Relaxed structures: HfSnZr2Te8

In a sheet of HfSnZr2Te8, every Sn atom was replaced by Ti, Mo or Pt. Each began in the structure of HfSnZr2Te8, and the atoms and the in-plane lattice relaxed within its symmetry.

A sheet of HfSnZr2Te8, relaxed in PBE (Quantum ESPRESSO):
12
Lattice="0 -8.1126 0 7.0371 4.0563 0 0 0 16.6164" pbc="T T F"
Te 2.331 -4.056 6.543
Te 5.833 -1.948 6.539
Te 2.423 0 6.531
Te 5.833 1.948 6.539
Hf 0 -4.056 8.308
Zr 3.519 -2.028 8.308
Sn 0 0 8.308
Zr 3.519 2.028 8.308
Te 1.204 -6.004 10.077
Te 4.614 -4.056 10.085
Te 1.204 -2.109 10.077
Te 4.706 0 10.074

A sheet of HfSnZr2Te8, relaxed in AM05 (SIESTA):
12
Lattice="0 -8.012 0 6.9431 4.006 0 0 0 16.6164" pbc="T T F"
Te 2.298 -4.006 6.545
Te 5.758 -1.924 6.54
Te 2.388 0 6.531
Te 5.758 1.924 6.54
Hf 0 -4.006 8.308
Zr 3.472 -2.003 8.308
Sn 0 0 8.308
Zr 3.472 2.003 8.308
Te 1.185 -5.93 10.076
Te 4.555 -4.006 10.085
Te 1.185 -2.082 10.076
Te 4.645 0 10.071

A sheet of HfTiZr2Te8, relaxed in PBE (Quantum ESPRESSO):
12
Lattice="0 -7.8376 0 6.7913 3.9188 0 0 0 16.521" pbc="T T F"
Te 2.249 -3.919 6.439
Te 5.701 -2.008 6.495
Te 2.193 0 6.487
Te 5.701 2.008 6.495
Hf 0 -3.919 8.261
Zr 3.396 -1.959 8.261
Ti 0 0 8.261
Zr 3.396 1.959 8.261
Te 1.09 -5.927 10.026
Te 4.599 -3.919 10.034
Te 1.09 -1.911 10.026
Te 4.542 0 10.082

A sheet of HfTiZr2Te8, relaxed in AM05 (SIESTA):
12
Lattice="0 -7.7044 0 6.6759 3.8522 0 0 0 16.521" pbc="T T F"
Te 2.209 -3.852 6.43
Te 5.603 -1.969 6.484
Te 2.16 0 6.474
Te 5.603 1.969 6.484
Hf 0 -3.852 8.261
Zr 3.338 -1.926 8.261
Ti 0 0 8.261
Zr 3.338 1.926 8.261
Te 1.073 -5.821 10.037
Te 4.516 -3.852 10.047
Te 1.073 -1.883 10.037
Te 4.467 0 10.091

A sheet of HfMoZr2Te8, spin-polarized, relaxed in PBE (Quantum ESPRESSO):
12
Lattice="0 -7.7398 0 6.6763 3.8699 0 0 0 16.5346" pbc="T T F"
Te 2.213 -3.87 6.416
Te 5.608 -1.985 6.473
Te 2.159 0 6.464
Te 5.608 1.985 6.473
Hf 0 -3.87 8.267
Zr 3.338 -1.935 8.267
Mo 0 0 8.267
Zr 3.338 1.935 8.267
Te 1.068 -5.855 10.062
Te 4.517 -3.87 10.071
Te 1.068 -1.885 10.062
Te 4.463 0 10.119

A sheet of HfMoZr2Te8, spin-polarized, relaxed in AM05 (SIESTA):
12
Lattice="0 -7.6116 0 6.5815 3.8058 0 0 0 16.5346" pbc="T T F"
Te 2.179 -3.806 6.413
Te 5.526 -1.947 6.468
Te 2.13 0 6.456
Te 5.526 1.947 6.468
Hf 0 -3.806 8.267
Zr 3.291 -1.903 8.267
Mo 0 0 8.267
Zr 3.291 1.903 8.267
Te 1.055 -5.753 10.067
Te 4.452 -3.806 10.078
Te 1.055 -1.859 10.067
Te 4.402 0 10.122

A sheet of HfPtZr2Te8, unstable to distortion according to a learned potential, relaxed in PBE (Quantum ESPRESSO):
12
Lattice="0 -7.881 0 6.8241 3.9405 0 0 0 16.5271" pbc="T T F"
Te 2.263 -3.94 6.471
Te 5.75 -2.052 6.524
Te 2.164 0 6.512
Te 5.75 2.052 6.524
Hf 0 -3.94 8.264
Zr 3.412 -1.97 8.264
Pt 0 0 8.264
Zr 3.412 1.97 8.264
Te 1.074 -5.992 10.004
Te 4.66 -3.94 10.015
Te 1.074 -1.889 10.004
Te 4.561 0 10.056

A sheet of HfPtZr2Te8, unstable to distortion according to a learned potential, relaxed in AM05 (SIESTA):
12
Lattice="0 -7.7422 0 6.7012 3.8711 0 0 0 16.5271" pbc="T T F"
Te 2.222 -3.871 6.462
Te 5.644 -2.007 6.507
Te 2.133 0 6.493
Te 5.644 2.007 6.507
Hf 0 -3.871 8.264
Zr 3.351 -1.936 8.264
Pt 0 0 8.264
Zr 3.351 1.936 8.264
Te 1.057 -5.878 10.02
Te 4.568 -3.871 10.034
Te 1.057 -1.864 10.02
Te 4.48 0 10.065
